Relaxed structures: MgSc2Pd3

In MgSc2Pd3, a fraction x of the Sc atoms was replaced by Y. Every composition used one cell of 12 atoms with 4 of these sites, and the atoms and the lattice relaxed.

MgSc2Pd3 (P4/mmm), relaxed in r2SCAN (our DFT code):
{"group": "P4/mmm", "cell": {"a": 3.287, "c": 9.567}, "sites": [["Mg", "1a", 0, 0, 0], ["Pd", "1d", 0.5, 0.5, 0.5], ["Pd", "2h", 0.5, 0.5, 0.1633], ["Sc", "2g", 0, 0, 0.3279]]}

MgSc2Pd3 (P4/mmm), relaxed in PBEsol (our DFT code):
{"group": "P4/mmm", "cell": {"a": 3.264, "c": 9.495}, "sites": [["Mg", "1a", 0, 0, 0], ["Pd", "1d", 0.5, 0.5, 0.5], ["Pd", "2h", 0.5, 0.5, 0.1645], ["Sc", "2g", 0, 0, 0.3282]]}

MgSc2Pd3 (P4/mmm), relaxed in vdW-DF2 (VASP):
{"group": "P4/mmm", "cell": {"a": 3.366, "c": 9.878}, "sites": [["Mg", "1a", 0, 0, 0], ["Pd", "1d", 0.5, 0.5, 0.5], ["Pd", "2h", 0.5, 0.5, 0.1634], ["Sc", "2g", 0, 0, 0.3281]]}

MgSc2Pd3 (P4/mmm), relaxed in LDA (VASP):
{"group": "P4/mmm", "cell": {"a": 3.232, "c": 9.392}, "sites": [["Mg", "1a", 0, 0, 0], ["Pd", "1d", 0.5, 0.5, 0.5], ["Pd", "2h", 0.5, 0.5, 0.1638], ["Sc", "2g", 0, 0, 0.3279]]}

MgSc2Pd3 (P4/mmm), relaxed in r2SCAN+D3(BJ) (our DFT code):
{"group": "P4/mmm", "cell": {"a": 3.265, "c": 9.49}, "sites": [["Mg", "1a", 0, 0, 0], ["Pd", "1d", 0.5, 0.5, 0.5], ["Pd", "2h", 0.5, 0.5, 0.1623], ["Sc", "2g", 0, 0, 0.3277]]}

MgSc2Pd3 (P4/mmm), relaxed in HSE06 (our DFT code):
{"group": "P4/mmm", "cell": {"a": 3.299, "c": 9.575}, "sites": [["Mg", "1a", 0, 0, 0], ["Pd", "1d", 0.5, 0.5, 0.5], ["Pd", "2h", 0.5, 0.5, 0.1633], ["Sc", "2g", 0, 0, 0.3285]]}

MgSc2Pd3 (P4/mmm), relaxed in WC (SIESTA):
{"group": "P4/mmm", "cell": {"a": 3.263, "c": 9.549}, "sites": [["Mg", "1a", 0, 0, 0], ["Pd", "1d", 0.5, 0.5, 0.5], ["Pd", "2h", 0.5, 0.5, 0.1661], ["Sc", "2g", 0, 0, 0.3288]]}

Mg2YSc3Pd6 (I4mm), relaxed in PBEsol (our DFT code):
{"group": "I4mm", "cell": {"a": 4.659, "c": 19.272}, "sites": [["Mg", "2a", 0, 0, 0.4994], ["Mg", "2a", 0, 0, 0.9971], ["Pd", "4b", 0, 0.5, 0.0769], ["Pd", "4b", 0, 0.5, 0.2556], ["Pd", "4b", 0, 0.5, 0.4178], ["Sc", "2a", 0, 0, 0.3386], ["Sc", "2a", 0, 0, 0.6635], ["Sc", "2a", 0, 0, 0.8366], ["Y", "2a", 0, 0, 0.1644]]}

MgYScPd3 (I4/mmm), relaxed in PBEsol (our DFT code):
{"group": "I4/mmm", "cell": {"a": 4.715, "c": 19.454}, "sites": [["Mg", "2a", 0, 0, 0], ["Mg", "2b", 0, 0, 0.5], ["Pd", "4d", 0, 0.5, 0.25], ["Pd", "8g", 0, 0.5, 0.0775], ["Sc", "4e", 0, 0, 0.3389], ["Y", "4e", 0, 0, 0.1636]]}

MgYScPd3 (I4/mmm), relaxed in vdW-DF2 (VASP):
{"group": "I4/mmm", "cell": {"a": 4.874, "c": 20.238}, "sites": [["Mg", "2a", 0, 0, 0], ["Mg", "2b", 0, 0, 0.5], ["Pd", "4d", 0, 0.5, 0.25], ["Pd", "8g", 0, 0.5, 0.0773], ["Sc", "4e", 0, 0, 0.3396], ["Y", "4e", 0, 0, 0.1639]]}

MgYScPd3 (I4/mmm), relaxed in LDA (VASP):
{"group": "I4/mmm", "cell": {"a": 4.664, "c": 19.271}, "sites": [["Mg", "2a", 0, 0, 0], ["Mg", "2b", 0, 0, 0.5], ["Pd", "4d", 0, 0.5, 0.25], ["Pd", "8g", 0, 0.5, 0.0772], ["Sc", "4e", 0, 0, 0.3391], ["Y", "4e", 0, 0, 0.1634]]}

MgYScPd3 (I4/mmm), relaxed in r2SCAN+D3(BJ) (our DFT code):
{"group": "I4/mmm", "cell": {"a": 4.717, "c": 19.505}, "sites": [["Mg", "2a", 0, 0, 0], ["Mg", "2b", 0, 0, 0.5], ["Pd", "4d", 0, 0.5, 0.25], ["Pd", "8g", 0, 0.5, 0.0765], ["Sc", "4e", 0, 0, 0.3392], ["Y", "4e", 0, 0, 0.1633]]}

MgYScPd3 (I4/mmm), relaxed in HSE06 (our DFT code):
{"group": "I4/mmm", "cell": {"a": 4.769, "c": 19.631}, "sites": [["Mg", "2a", 0, 0, 0], ["Mg", "2b", 0, 0, 0.5], ["Pd", "4d", 0, 0.5, 0.25], ["Pd", "8g", 0, 0.5, 0.0769], ["Sc", "4e", 0, 0, 0.3385], ["Y", "4e", 0, 0, 0.1636]]}

MgYScPd3 (I4/mmm), relaxed in WC (SIESTA):
{"group": "I4/mmm", "cell": {"a": 4.717, "c": 19.532}, "sites": [["Mg", "2a", 0, 0, 0], ["Mg", "2b", 0, 0, 0.5], ["Pd", "4d", 0, 0.5, 0.25], ["Pd", "8g", 0, 0.5, 0.0784], ["Sc", "4e", 0, 0, 0.3387], ["Y", "4e", 0, 0, 0.164]]}

Mg2Y3ScPd6 (I4mm), relaxed in PBEsol (our DFT code):
{"group": "I4mm", "cell": {"a": 4.758, "c": 19.682}, "sites": [["Mg", "2a", 0, 0, 0.497], ["Mg", "2a", 0, 0, 0.9999], ["Pd", "4b", 0, 0.5, 0.0729], ["Pd", "4b", 0, 0.5, 0.2553], ["Pd", "4b", 0, 0.5, 0.422], ["Sc", "2a", 0, 0, 0.3389], ["Y", "2a", 0, 0, 0.1636], ["Y", "2a", 0, 0, 0.6615], ["Y", "2a", 0, 0, 0.8388]]}

MgY2Pd3 (P4/mmm), relaxed in r2SCAN (our DFT code):
{"group": "P4/mmm", "cell": {"a": 3.429, "c": 10.022}, "sites": [["Mg", "1a", 0, 0, 0], ["Pd", "1d", 0.5, 0.5, 0.5], ["Pd", "2h", 0.5, 0.5, 0.1461], ["Y", "2g", 0, 0, 0.3223]]}

MgY2Pd3 (P4/mmm), relaxed in PBEsol (our DFT code):
{"group": "P4/mmm", "cell": {"a": 3.398, "c": 9.937}, "sites": [["Mg", "1a", 0, 0, 0], ["Pd", "1d", 0.5, 0.5, 0.5], ["Pd", "2h", 0.5, 0.5, 0.1476], ["Y", "2g", 0, 0, 0.3225]]}

MgY2Pd3 (P4/mmm), relaxed in LDA (VASP):
{"group": "P4/mmm", "cell": {"a": 3.36, "c": 9.847}, "sites": [["Mg", "1a", 0, 0, 0], ["Pd", "1d", 0.5, 0.5, 0.5], ["Pd", "2h", 0.5, 0.5, 0.147], ["Y", "2g", 0, 0, 0.3221]]}

MgY2Pd3 (P4/mmm), relaxed in r2SCAN+D3(BJ) (our DFT code):
{"group": "P4/mmm", "cell": {"a": 3.403, "c": 9.971}, "sites": [["Mg", "1a", 0, 0, 0], ["Pd", "1d", 0.5, 0.5, 0.5], ["Pd", "2h", 0.5, 0.5, 0.1458], ["Y", "2g", 0, 0, 0.322]]}

MgY2Pd3 (P4/mmm), relaxed in WC (SIESTA):
{"group": "P4/mmm", "cell": {"a": 3.401, "c": 9.957}, "sites": [["Mg", "1a", 0, 0, 0], ["Pd", "1d", 0.5, 0.5, 0.5], ["Pd", "2h", 0.5, 0.5, 0.1492], ["Y", "2g", 0, 0, 0.323]]}
